Crystal record: Ag9Al5Zn (R3)

Ag9Al5Zn was built from Ag3Al2 (P-3m1) by replacing 16.7% of the Al by Ga in an ordered pattern, then replacing Ga by Zn.

Our DFT code relaxed the cell in r2SCAN, with our DFT code's soft PAW datasets, plane waves to 500 eV, Gaussian smearing of 0.1 eV. A copy was also relaxed with the hybrid HSE06 (our DFT code) and PBEsol (our DFT code).

Computing times, on virtual CPUs of a shared AMD EPYC server
Method | k-points | One run
r2SCAN (our DFT code) | 5×5×5 | 2 min on 1 CPU
r2SCAN (GPAW) | 5×5×5 | not given
PBEsol (our DFT code) | 5×5×5 | 66 s on 1 CPU
r2SCAN+rVV10 (our DFT code) | 5×5×5 | 67 s on 1 CPU
HSE06 (our DFT code) | 5×5×5 | 87 s on 8 CPUs
One run is the wall time to compute the 15-atom cell from scratch, at fixed geometry with those k-points, plus any analysis of its bands, orbitals and charges, which differs between methods.

A machine-learned potential finds that this structure, once disturbed, distorts and gains at least 10 meV per atom. HSE06 tends to make a metal's bands too wide and its moments too large, so a GGA is often nearer to measurement. The density of states is a broadened average over interpolated bands, and can be 20% or more from the value at the Fermi level itself.

Formation energy (eV/atom): r2SCAN gives 0.021, HSE06 gives 0.011, PBEsol gives −0.013
Volume per atom (Å³): r2SCAN gives 17.86, HSE06 gives 18.26, PBEsol gives 17.46
Density of states within 0.4 eV of E_F (states/eV per atom): r2SCAN gives 0.29, HSE06 gives 0.26, PBEsol gives 0.31

It has no band gap in r2SCAN. It has none in HSE06 either.

At 0 K, the machine-learned potential PET-OMAD-S finds it unstable, with imaginary vibration at the zone centre (down to 34i cm⁻¹). In r2SCAN it is unstable against its elements.

data_Ag9Al5Zn
_symmetry_space_group_name_H-M 'R3'
_symmetry_Int_Tables_number 146
_cell_length_a 7.603
_cell_length_b 7.603
_cell_length_c 16.054
_cell_angle_alpha 90
_cell_angle_beta 90
_cell_angle_gamma 120
loop_
_atom_site_label
_atom_site_fract_x
_atom_site_fract_y
_atom_site_fract_z
Zn1 0 0 0.2832
Al1 0 0 0.6165
Al2 0 0 0.9501
Al3 0.333 0.0011 0.0502
Ag1 0.3318 0.3322 0.333
Ag2 0 0 0.1191
Ag3 0 0 0.4516
Ag4 0 0 0.7859
Ag5 0.0004 0.3333 0.2146